Relaxed structures: HfTiSSe3

In HfTiSSe3, one Se atom in 18 (site 6 of 6) was replaced by As, Sb or I. All runs used one cell of 36 atoms, in which the atoms and the lattice relaxed.

HfTiSSe3 (P3m1), relaxed in r2SCAN+D3(BJ):
{"group": "P3m1", "cell": {"a": 3.622, "c": 24.085}, "sites": [["Hf", "1a", 0, 0, 0.2417], ["Hf", "1a", 0, 0, 0.5033], ["S", "1b", "1/3", "2/3", 0.9421], ["S", "1c", "2/3", "1/3", 0.0513], ["Se", "1b", "1/3", "2/3", 0.1749], ["Se", "1b", "1/3", "2/3", 0.4364], ["Se", "1b", "1/3", "2/3", 0.6965], ["Se", "1c", "2/3", "1/3", 0.3087], ["Se", "1c", "2/3", "1/3", 0.5702], ["Se", "1c", "2/3", "1/3", 0.8199], ["Ti", "1a", 0, 0, 0.7584], ["Ti", "1a", 0, 0, 0.9967]]}

HfTiSSe3 (P3m1), relaxed in rVV10:
{"group": "P3m1", "cell": {"a": 3.661, "c": 24.121}, "sites": [["Hf", "1a", 0, 0, 0.4969], ["Hf", "1a", 0, 0, 0.7586], ["S", "1b", "1/3", "2/3", 0.9479], ["S", "1c", "2/3", "1/3", 0.0584], ["Se", "1b", "1/3", "2/3", 0.1786], ["Se", "1b", "1/3", "2/3", 0.4287], ["Se", "1b", "1/3", "2/3", 0.6902], ["Se", "1c", "2/3", "1/3", 0.3045], ["Se", "1c", "2/3", "1/3", 0.5652], ["Se", "1c", "2/3", "1/3", 0.8266], ["Ti", "1a", 0, 0, 0.0031], ["Ti", "1a", 0, 0, 0.2414]]}

HfTiSSe3 (P3m1), relaxed in HSE06+D3(BJ):
{"group": "P3m1", "cell": {"a": 3.57, "c": 23.202}, "sites": [["Hf", "1a", 0, 0, 0.4966], ["Hf", "1a", 0, 0, 0.7578], ["S", "1b", "1/3", "2/3", 0.0601], ["S", "1c", "2/3", "1/3", 0.9467], ["Se", "1b", "1/3", "2/3", 0.3063], ["Se", "1b", "1/3", "2/3", 0.5667], ["Se", "1b", "1/3", "2/3", 0.8278], ["Se", "1c", "2/3", "1/3", 0.1783], ["Se", "1c", "2/3", "1/3", 0.4265], ["Se", "1c", "2/3", "1/3", 0.6877], ["Ti", "1a", 0, 0, 0.0033], ["Ti", "1a", 0, 0, 0.2422]]}

As substituting for Se (site 6 of 6) in HfTiSSe3 (P3m1), 1 in 18, relaxed in r2SCAN+D3(BJ):
{"group": "P31m", "cell": {"a": 6.257, "c": 23.914}, "sites": [["As", "1a", 0, 0, 0.8279], ["Hf", "3c", 0, 0.6667, 0.4971], ["Hf", "3c", 0, 0.6713, 0.7595], ["S", "1a", 0, 0, 0.0577], ["S", "2b", "1/3", "2/3", 0.0575], ["S", "3c", 0, 0.3318, 0.9473], ["Se", "1a", 0, 0, 0.3036], ["Se", "1a", 0, 0, 0.5646], ["Se", "2b", "1/3", "2/3", 0.3036], ["Se", "2b", "1/3", "2/3", 0.5645], ["Se", "2b", "1/3", "2/3", 0.8269], ["Se", "3c", 0, 0.3333, 0.4295], ["Se", "3c", 0, 0.3334, 0.1792], ["Se", "3c", 0, 0.3364, 0.691], ["Ti", "3c", 0, 0.6665, 0.0022], ["Ti", "3c", 0, 0.6667, 0.2413]]}

As substituting for Se (site 6 of 6) in HfTiSSe3 (P3m1), 1 in 18, relaxed in rVV10:
{"group": "P31m", "cell": {"a": 6.326, "c": 24.011}, "sites": [["As", "1a", 0, 0, 0.8294], ["Hf", "3c", 0, 0.6667, 0.4972], ["Hf", "3c", 0, 0.6714, 0.7595], ["S", "1a", 0, 0, 0.0583], ["S", "2b", "1/3", "2/3", 0.058], ["S", "3c", 0, 0.3313, 0.9468], ["Se", "1a", 0, 0, 0.3045], ["Se", "1a", 0, 0, 0.5659], ["Se", "2b", "1/3", "2/3", 0.3045], ["Se", "2b", "1/3", "2/3", 0.5658], ["Se", "2b", "1/3", "2/3", 0.828], ["Se", "3c", 0, 0.3333, 0.4284], ["Se", "3c", 0, 0.3334, 0.1779], ["Se", "3c", 0, 0.3365, 0.6899], ["Ti", "3c", 0, 0.6666, 0.0023], ["Ti", "3c", 0, 0.6667, 0.2411]]}

As substituting for Se (site 6 of 6) in HfTiSSe3 (P3m1), 1 in 18, relaxed in HSE06+D3(BJ):
{"group": "P31m", "cell": {"a": 6.161, "c": 23.061}, "sites": [["As", "1a", 0, 0, 0.831], ["Hf", "3c", 0, 0.6667, 0.497], ["Hf", "3c", 0, 0.6713, 0.759], ["S", "1a", 0, 0, 0.0598], ["S", "2b", "1/3", "2/3", 0.0596], ["S", "3c", 0, 0.331, 0.9451], ["Se", "1a", 0, 0, 0.3065], ["Se", "1a", 0, 0, 0.5677], ["Se", "2b", "1/3", "2/3", 0.3065], ["Se", "2b", "1/3", "2/3", 0.5676], ["Se", "2b", "1/3", "2/3", 0.8296], ["Se", "3c", 0, 0.3333, 0.4261], ["Se", "3c", 0, 0.3334, 0.1774], ["Se", "3c", 0, 0.3366, 0.6874], ["Ti", "3c", 0, 0.6664, 0.0022], ["Ti", "3c", 0, 0.6667, 0.2419]]}

Sb substituting for Se (site 6 of 6) in HfTiSSe3 (P3m1), 1 in 18, relaxed in r2SCAN+D3(BJ):
{"group": "P31m", "cell": {"a": 6.258, "c": 24.14}, "sites": [["Hf", "3c", 0, 0.6651, 0.7557], ["Hf", "3c", 0, 0.6667, 0.4957], ["S", "1a", 0, 0, 0.0592], ["S", "2b", "1/3", "2/3", 0.0591], ["S", "3c", 0, 0.3313, 0.9497], ["Sb", "1a", 0, 0, 0.8381], ["Se", "1a", 0, 0, 0.3036], ["Se", "1a", 0, 0, 0.5626], ["Se", "2b", "1/3", "2/3", 0.3036], ["Se", "2b", "1/3", "2/3", 0.5626], ["Se", "2b", "1/3", "2/3", 0.8244], ["Se", "3c", 0, 0.3333, 0.4288], ["Se", "3c", 0, 0.3334, 0.1802], ["Se", "3c", 0, 0.3337, 0.6891], ["Ti", "3c", 0, 0.6659, 0.0047], ["Ti", "3c", 0, 0.6667, 0.2418]]}

Sb substituting for Se (site 6 of 6) in HfTiSSe3 (P3m1), 1 in 18, relaxed in rVV10:
{"group": "P31m", "cell": {"a": 6.325, "c": 24.22}, "sites": [["Hf", "3c", 0, 0.6648, 0.7555], ["Hf", "3c", 0, 0.6667, 0.4958], ["S", "1a", 0, 0, 0.0601], ["S", "2b", "1/3", "2/3", 0.0598], ["S", "3c", 0, 0.3305, 0.9492], ["Sb", "1a", 0, 0, 0.8396], ["Se", "1a", 0, 0, 0.3046], ["Se", "1a", 0, 0, 0.5639], ["Se", "2b", "1/3", "2/3", 0.3046], ["Se", "2b", "1/3", "2/3", 0.5639], ["Se", "2b", "1/3", "2/3", 0.8255], ["Se", "3c", 0, 0.3333, 0.4277], ["Se", "3c", 0, 0.3334, 0.179], ["Se", "3c", 0, 0.3339, 0.6877], ["Ti", "3c", 0, 0.6663, 0.005], ["Ti", "3c", 0, 0.6667, 0.2416]]}

Sb substituting for Se (site 6 of 6) in HfTiSSe3 (P3m1), 1 in 18, relaxed in HSE06+D3(BJ):
{"group": "P31m", "cell": {"a": 6.158, "c": 23.333}, "sites": [["Hf", "3c", 0, 0.6653, 0.7548], ["Hf", "3c", 0, 0.6667, 0.4955], ["S", "1a", 0, 0, 0.0616], ["S", "2b", "1/3", "2/3", 0.0615], ["S", "3c", 0, 0.3311, 0.948], ["Sb", "1a", 0, 0, 0.8401], ["Se", "1a", 0, 0, 0.3064], ["Se", "1a", 0, 0, 0.5655], ["Se", "2b", "1/3", "2/3", 0.3064], ["Se", "2b", "1/3", "2/3", 0.5654], ["Se", "2b", "1/3", "2/3", 0.8269], ["Se", "3c", 0, 0.3333, 0.1787], ["Se", "3c", 0, 0.3333, 0.4255], ["Se", "3c", 0, 0.3344, 0.6852], ["Ti", "3c", 0, 0.6657, 0.0051], ["Ti", "3c", 0, 0.6667, 0.2425]]}

I substituting for Se (site 6 of 6) in HfTiSSe3 (P3m1), 1 in 18, relaxed in r2SCAN+D3(BJ):
{"group": "P31m", "cell": {"a": 6.278, "c": 24.277}, "sites": [["Hf", "3c", 0, 0.6518, 0.7529], ["Hf", "3c", 0, 0.6666, 0.4954], ["I", "1a", 0, 0, 0.8333], ["S", "1a", 0, 0, 0.0603], ["S", "2b", "1/3", "2/3", 0.0605], ["S", "3c", 0, 0.3347, 0.9519], ["Se", "1a", 0, 0, 0.3041], ["Se", "1a", 0, 0, 0.5618], ["Se", "2b", "1/3", "2/3", 0.3041], ["Se", "2b", "1/3", "2/3", 0.562], ["Se", "2b", "1/3", "2/3", 0.8211], ["Se", "3c", 0, 0.3263, 0.6877], ["Se", "3c", 0, 0.3333, 0.1818], ["Se", "3c", 0, 0.3333, 0.4293], ["Ti", "3c", 0, 0.6666, 0.0067], ["Ti", "3c", 0, 0.6667, 0.2428]]}

I substituting for Se (site 6 of 6) in HfTiSSe3 (P3m1), 1 in 18, relaxed in rVV10:
{"group": "P31m", "cell": {"a": 6.349, "c": 24.353}, "sites": [["Hf", "3c", 0, 0.6509, 0.7531], ["Hf", "3c", 0, 0.6666, 0.4956], ["I", "1a", 0, 0, 0.8345], ["S", "1a", 0, 0, 0.0606], ["S", "2b", "1/3", "2/3", 0.0609], ["S", "3c", 0, 0.3351, 0.9511], ["Se", "1a", 0, 0, 0.305], ["Se", "1a", 0, 0, 0.5631], ["Se", "2b", "1/3", "2/3", 0.305], ["Se", "2b", "1/3", "2/3", 0.5634], ["Se", "2b", "1/3", "2/3", 0.8226], ["Se", "3c", 0, 0.3259, 0.6868], ["Se", "3c", 0, 0.3333, 0.1805], ["Se", "3c", 0, 0.3333, 0.4283], ["Ti", "3c", 0, 0.6664, 0.0065], ["Ti", "3c", 0, 0.6667, 0.2425]]}

I substituting for Se (site 6 of 6) in HfTiSSe3 (P3m1), 1 in 18, relaxed in HSE06+D3(BJ):
{"group": "P31m", "cell": {"a": 6.18, "c": 23.438}, "sites": [["Hf", "3c", 0, 0.6531, 0.7524], ["Hf", "3c", 0, 0.6666, 0.4952], ["I", "1a", 0, 0, 0.8351], ["S", "1a", 0, 0, 0.0628], ["S", "2b", "1/3", "2/3", 0.0629], ["S", "3c", 0, 0.3353, 0.9501], ["Se", "1a", 0, 0, 0.3068], ["Se", "1a", 0, 0, 0.5646], ["Se", "2b", "1/3", "2/3", 0.3068], ["Se", "2b", "1/3", "2/3", 0.5649], ["Se", "2b", "1/3", "2/3", 0.8238], ["Se", "3c", 0, 0.3267, 0.684], ["Se", "3c", 0, 0.3333, 0.1801], ["Se", "3c", 0, 0.3333, 0.4259], ["Ti", "3c", 0, 0.6667, 0.2434], ["Ti", "3c", 0, 0.6667, 0.0069]]}
